Computed properties of Ga2Al4PNAs4 (Cm)

This crystal was derived from GaAl2NAs2 (Imm2; itself made from AlAs by substitution) by replacing 50% of the N by P in an ordered pattern.

We optimised the atoms and lattice with plane-wave r2SCAN in our DFT code, keeping the symmetry. We then ran the hybrid HSE06 (VASP) on the result. For comparison we relaxed it with PBEsol (our DFT code).

Computing times, on virtual CPUs of a shared AMD EPYC server
Method | k-points | One run
r2SCAN (our DFT code) | 6×6×6 | 3.9 min on 1 CPU
PBEsol (our DFT code) | 6×6×6 | 2.1 min on 1 CPU
LAK (VASP) | 6×6×6 | not given
MS-PBEl (VASP) | 6×6×6 | not given
HSE06 (VASP) | 6×6×6 | not given
One run is the wall time to compute the 12-atom cell from scratch, at fixed geometry with those k-points, plus any analysis of its bands, orbitals and charges, which differs between methods. HSE06 (VASP) takes its exact exchange from every second k-point along each axis.

The formation energy's elemental references include orthorhombic P.

Property | Method and value
Band gap (eV) | r2SCAN gives 0.72, HSE06 gives 1.11, PBEsol gives 0.26
Formation energy (eV/atom) | r2SCAN gives −0.569, PBEsol gives −0.419
Volume per atom (Å³) | r2SCAN gives 19.96, PBEsol gives 19.88
Bulk modulus (GPa) | PBEsol gives 83
Harmonic-mean electron mass (m_e) | r2SCAN gives 0.135

In r2SCAN the gap is direct in this ordered cell; the valence edge is mainly As p.

At 0 K, r2SCAN finds no imaginary vibration at the zone centre. Its r2SCAN energy of mixing from GaAl2NAs2 and GaAl2PAs2 in the Imm2 structure is +23 meV/atom.

The crystal is monoclinic (Cm). Its primitive cell in POSCAR format:
Ga2Al4PNAs4
1.0
3.8474 0 -5.3927
3.8531 0 5.3968
-1.9265 -5.765 -2.6984
P N Al Ga As
1 1 4 2 4
Direct
0.8748 0.6273 0
0.3802 0.1203 0
0.483 0.881 0.7254
0.9949 0.3372 0.6718
0.9949 0.6653 0.3282
0.483 0.1557 0.2746
0.0476 0.0099 0
0.4902 0.4571 0
0.3789 0.4575 0.6607
0.8717 0.961 0.6802
0.3789 0.7968 0.3393
0.8717 0.2809 0.3198